Relaxed structures: YNi4B

Biaxial strain was applied to YNi4B in the (0001) plane. Positive strain is tensile. Indices refer to the conventional cell of the ordered crystal (P6/mmm). The atoms and the rest of the lattice relaxed, so that the only stress is the imposed one.

YNi4B (P6/mmm), -0.5% biaxial strain in the (0001) plane, relaxed in r2SCAN (VASP):
{"group": "P6/mmm", "cell": {"a": 4.925, "c": 6.905}, "sites": [["B", "2d", "1/3", "2/3", 0.5], ["Ni", "2c", "1/3", "2/3", 0], ["Ni", "6i", 0, 0.5, 0.2913], ["Y", "1a", 0, 0, 0], ["Y", "1b", 0, 0, 0.5]]}

YNi4B (P6/mmm), -0.5% biaxial strain in the (0001) plane, relaxed in PBEsol (VASP):
{"group": "P6/mmm", "cell": {"a": 4.891, "c": 6.895}, "sites": [["B", "2d", "1/3", "2/3", 0.5], ["Ni", "2c", "1/3", "2/3", 0], ["Ni", "6i", 0, 0.5, 0.2901], ["Y", "1a", 0, 0, 0], ["Y", "1b", 0, 0, 0.5]]}

YNi4B (P6/mmm), +0.5% biaxial strain in the (0001) plane, relaxed in r2SCAN (VASP):
{"group": "P6/mmm", "cell": {"a": 4.975, "c": 6.857}, "sites": [["B", "2d", "1/3", "2/3", 0.5], ["Ni", "2c", "1/3", "2/3", 0], ["Ni", "6i", 0, 0.5, 0.2923], ["Y", "1a", 0, 0, 0], ["Y", "1b", 0, 0, 0.5]]}

YNi4B (P6/mmm), +0.5% biaxial strain in the (0001) plane, relaxed in PBEsol (VASP):
{"group": "P6/mmm", "cell": {"a": 4.94, "c": 6.843}, "sites": [["B", "2d", "1/3", "2/3", 0.5], ["Ni", "2c", "1/3", "2/3", 0], ["Ni", "6i", 0, 0.5, 0.2913], ["Y", "1a", 0, 0, 0], ["Y", "1b", 0, 0, 0.5]]}

YNi4B (P6/mmm), +1% biaxial strain in the (0001) plane, relaxed in r2SCAN (VASP):
{"group": "P6/mmm", "cell": {"a": 5.0, "c": 6.835}, "sites": [["B", "2d", "1/3", "2/3", 0.5], ["Ni", "2c", "1/3", "2/3", 0], ["Ni", "6i", 0, 0.5, 0.2927], ["Y", "1a", 0, 0, 0], ["Y", "1b", 0, 0, 0.5]]}

YNi4B (P6/mmm), +1% biaxial strain in the (0001) plane, relaxed in PBEsol (VASP):
{"group": "P6/mmm", "cell": {"a": 4.964, "c": 6.82}, "sites": [["B", "2d", "1/3", "2/3", 0.5], ["Ni", "2c", "1/3", "2/3", 0], ["Ni", "6i", 0, 0.5, 0.2918], ["Y", "1a", 0, 0, 0], ["Y", "1b", 0, 0, 0.5]]}

YNi4B (P6/mmm), +1% biaxial strain in the (0001) plane, other dimensions held, relaxed in r2SCAN (VASP):
{"group": "P6/mmm", "cell": {"a": 5.0, "c": 6.88}, "sites": [["B", "2d", "1/3", "2/3", 0.5], ["Ni", "2c", "1/3", "2/3", 0], ["Ni", "6i", 0, 0.5, 0.2929], ["Y", "1a", 0, 0, 0], ["Y", "1b", 0, 0, 0.5]]}

YNi4B (P6/mmm), +1% biaxial strain in the (0001) plane, other dimensions held, relaxed in PBEsol (VASP):
{"group": "P6/mmm", "cell": {"a": 4.964, "c": 6.868}, "sites": [["B", "2d", "1/3", "2/3", 0.5], ["Ni", "2c", "1/3", "2/3", 0], ["Ni", "6i", 0, 0.5, 0.292], ["Y", "1a", 0, 0, 0], ["Y", "1b", 0, 0, 0.5]]}
